Computed properties of DyIBr (P21/m)

DyIBr was modelled from ScIBr (P21/m) by replacing Sc by La, then replacing La by Dy.

Structure relaxed by rVV10 in our DFT code. Relaxed separately: r2SCAN+D3(BJ) (VASP).

Computing times, on virtual CPUs of a shared AMD EPYC server
Method | k-points | One run
rVV10 (our DFT code) | 5×9×5 | 3 min on 2 CPUs
TM (VASP) | 5×9×5 | not given
r2SCAN+D3(BJ) (VASP) | 5×9×5 | not given
HISS (our DFT code) | 3×5×3 | 7.1 min on 4 CPUs
HSE06+D3(BJ) (our DFT code) | 4×7×4 | 17 min on 16 CPUs
One run is the wall time to compute the 6-atom cell from scratch, at fixed geometry with those k-points, plus any analysis of its bands, orbitals and charges, which differs between methods.

rVV10 often misses the gap of magnetic compounds like this one. The formation energy's elemental references include the Br2 molecule and the I2 molecule. rVV10: Without U the 4f levels lie too near the Fermi level. r2SCAN+D3(BJ): Without U the 4f levels lie too near the Fermi level. The density of states is a broadened average over interpolated bands, and can be 20% or more from the value at the Fermi level itself. Bulk DyIBr was computed with parallel spins. At its relaxed geometry under rVV10, the lower of two antiparallel starts ends within 15 meV per magnetic atom, so the true order is left open. The geometry comes from the rVV10 functional, which tends to make lattice constants too large, by up to about 3%.

The crystal is monoclinic (P21/m). Its primitive cell in JSON:
{"lattice_angstrom": [[-0.2975, 0.0, 6.7242], [0.0, -4.3332, 0.0], [7.4893, 0.0, 0.1736]], "species": ["Dy", "Dy", "Br", "Br", "I", "I"], "fractional": [[0.9875, 0.25, 0.2583], [0.0125, 0.75, 0.7417], [0.2507, 0.25, 0.5811], [0.7493, 0.75, 0.4189], [0.7252, 0.25, 0.9033], [0.2748, 0.75, 0.0967]]}

Property | Method and value
Formation energy (eV/atom) | rVV10 gives −1.972, r2SCAN+D3(BJ) gives −2.078
Spin moment per atom (μB) | rVV10 gives 1.42, r2SCAN+D3(BJ) gives 1.43
Volume per atom (Å³) | rVV10 gives 36.41, r2SCAN+D3(BJ) gives 36.30
Density of states at E_F (states/eV per atom) | rVV10 gives 2.30, r2SCAN+D3(BJ) gives 1.52

It has no band gap in rVV10, and the states at the Fermi level are mainly Dy f.